Crystal record: GaAl7Sb2As6 (Pm)

GaAl7Sb2As6 was modelled from InAl7P2As6 (Pm; itself made from AlAs by substitution) by replacing In by Ga, then replacing P by Sb.

How was it computed?
The geometry is from r2SCAN (VASP, 520 eV cutoff) under symmetry constraints. Single-point runs followed with G0W0@r2SCAN (VASP).

Computing times, on virtual CPUs of a shared Intel Xeon server
Method | k-points | One run
r2SCAN (VASP) | 4×7×2 | 3.6 min on 4 CPUs
OFR2 (VASP) | 4×7×2 | 5 min on 2 CPUs
LAK (VASP) | 4×7×2 | 7.8 min on 2 CPUs
DD-r2SCANH (VASP) | 3×4×1 | 2.8 min on 6 CPUs
G0W0@r2SCAN (VASP) | 2×4×1 | 35 min on 16 CPUs
evGW0@PBEsol (VASP) | 2×4×1 | 32 min on 16 CPUs
One run is the wall time to compute the 16-atom cell from scratch, at fixed geometry with those k-points, plus any analysis of its bands, orbitals and charges, which differs between methods. One run of DD-r2SCANH (VASP) leaves out the run for its permittivity.

The G0W0@r2SCAN gap is rough, as its basis and k-mesh aren't fully converged. Spin-orbit coupling is left out of the properties listed below, though the crystal holds Sb.

Where are the atoms?
The crystal is monoclinic (Pm). Its primitive cell in extended XYZ format, in Å:
16
Lattice="0 -1.2449 6.9979 4.1009 0 0 0 13.6066 -0.0058" pbc="T T T"
Al 2.05 9.192 5.369
Al 0 6.007 3.465
Al 2.05 3.102 1.74
Al 2.05 -0.536 3.397
Al 0 9.973 1.654
Al 2.05 6.765 -0.001
Al 0 2.45 5.247
Sb 2.05 11.797 5.695
Sb 0 8.596 3.896
As 2.05 5.509 2.157
As 0 2.548 0.463
As 0 12.416 2.164
As 2.05 9.223 0.475
As 0 4.898 5.697
As 2.05 1.89 3.918
Ga 0 0.129 0.108

What does the calculation predict?
Property | Method and value
Band gap (eV) | r2SCAN gives 1.14, G0W0@r2SCAN gives 1.59
Formation energy (eV/atom) | r2SCAN gives −0.496
Volume per atom (Å³) | r2SCAN gives 24.40
Harmonic-mean hole mass (m_e) | r2SCAN gives 0.24

In r2SCAN the gap is direct; the conduction edge is mainly Al p and As s. The self-consistent evGW0@PBEsol in the program VASP gives a band gap of 1.40 eV. PBEsol in the program VASP disagrees on the formation energy, giving −0.322 eV/atom. The machine-learned potential PET-OMAD-S disagrees on the formation energy, giving −0.324 eV/atom. The tight-binding model GFN1-xTB has no result, as it relaxes the crystal to another structure.

What is known of its stability?
At 0 K, the machine-learned potential PET-OMAD-S finds no imaginary vibration in a supercell of 32 atoms.